Relaxed structures: InGa2AlO6

In InGa2AlO6, one Al atom in 4 was replaced by Mg or Hg. All runs used one cell of 40 atoms, in which the atoms and the lattice relaxed.

Mg substituting for Al in InGa2AlO6 (R3), 1 in 4, relaxed in PBE (VASP):
{"group": "R3", "cell": {"a": 10.32, "c": 13.789}, "sites": [["Al", "9b", 0.1665, 0.8327, 0.6856], ["Ga", "3a", 0, 0, 0.1443], ["Ga", "3a", 0, 0, 0.8535], ["Ga", "9b", 0.1653, 0.8294, 0.186], ["Ga", "9b", 0.1674, 0.8312, 0.4759], ["In", "3a", 0, 0, 0.6379], ["In", "9b", 0.1666, 0.3362, 0.9714], ["Mg", "3a", 0, 0, 0.3568], ["O", "9b", 0.0012, 0.326, 0.0836], ["O", "9b", 0.0119, 0.8479, 0.7537], ["O", "9b", 0.0152, 0.6497, 0.2551], ["O", "9b", 0.0172, 0.1997, 0.5843], ["O", "9b", 0.0201, 0.157, 0.2464], ["O", "9b", 0.1581, 0.6675, 0.7516], ["O", "9b", 0.166, 0.6822, 0.0914], ["O", "9b", 0.1825, 0.0322, 0.9175]]}

Hg substituting for Al in InGa2AlO6 (R3), 1 in 4, spin-polarized, relaxed in PBE (VASP):
{"group": "R3", "cell": {"a": 10.408, "c": 13.947}, "sites": [["Al", "9b", 0.001, 0.503, 0.3534], ["Ga", "3a", 0, 0, 0.1406], ["Ga", "3a", 0, 0, 0.8519], ["Ga", "9b", 0.1624, 0.8265, 0.1909], ["Ga", "9b", 0.1684, 0.343, 0.4781], ["Hg", "3a", 0, 0, 0.3661], ["In", "3a", 0, 0, 0.6389], ["In", "9b", 0.0055, 0.5, 0.6398], ["O", "9b", 0.0061, 0.3388, 0.747], ["O", "9b", 0.0109, 0.1582, 0.239], ["O", "9b", 0.0127, 0.8502, 0.7535], ["O", "9b", 0.0141, 0.6503, 0.258], ["O", "9b", 0.0174, 0.1975, 0.5808], ["O", "9b", 0.1463, 0.6816, 0.0935], ["O", "9b", 0.1605, 0.6686, 0.7504], ["O", "9b", 0.1822, 0.0345, 0.9162]]}
